LuSe5 (Cmcm)

This crystal was built from ScSe5 (Cmcm) by replacing Sc by Lu.

How was it computed?
The geometry is from r2SCAN+D3(BJ) (VASP, 500 eV cutoff) under symmetry constraints. Single-point runs followed with the hybrid HSE06+D3(BJ) (VASP). Values from rev-vdW-DF2 (VASP) follow a separate relaxation.

Computing times, on virtual CPUs of a shared Intel Xeon server
Method | k-points | One run
r2SCAN+D3(BJ) (VASP) | 8×8×3 | not given
r2SCAN+D3(BJ) (GPAW) | 8×8×3 | 14 min on 8 CPUs
rev-vdW-DF2 (VASP) | 8×8×3 | not given
v2-sregTM (VASP) | 8×8×3 | not given
HSE06+D3(BJ) (VASP) | 8×8×4 | not given
One run is the wall time to compute the 12-atom cell from scratch, at fixed geometry with those k-points, plus any analysis of its bands, orbitals and charges, which differs between methods. HSE06+D3(BJ) (VASP) takes its exact exchange from every second k-point along each axis.

HSE06+D3(BJ) tends to make a metal's bands too wide and its moments too large, so a GGA is often nearer to measurement. The density of states is a broadened average over interpolated bands, and can be 20% or more from the value at the Fermi level itself.

What does the calculation predict?
Method | Formation energy (eV/atom) | Volume per atom (Å³) | Density of states within 0.4 eV of E_F (states/eV per atom)
r2SCAN+D3(BJ) | −0.710 | 26.75 | 0.46
HSE06+D3(BJ) | n/a | n/a | 0.29
rev-vdW-DF2 | −0.622 | 26.65 | 0.51

It has no band gap in r2SCAN+D3(BJ), and the states at the Fermi level are mainly Se p. It has none in HSE06+D3(BJ) either.

Where are the atoms?
The crystal is orthorhombic (Cmcm). Its primitive cell in fractional coordinates:
a, b, c = 3.859, 7.685, 11.182 Å; α, β, γ = 90°, 90°, 75.46°
Lu 0.8656 0.2688 0.75
Lu 0.1344 0.7312 0.25
Se 0.2108 0.5784 0.75
Se 0.7892 0.4216 0.25
Se 0.7278 0.5445 0.9245
Se 0.2722 0.4555 0.0755
Se 0.2722 0.4555 0.4245
Se 0.7278 0.5445 0.5755
Se 0.5271 0.9458 0.3577
Se 0.4729 0.0542 0.6423
Se 0.4729 0.0542 0.8577
Se 0.5271 0.9458 0.1423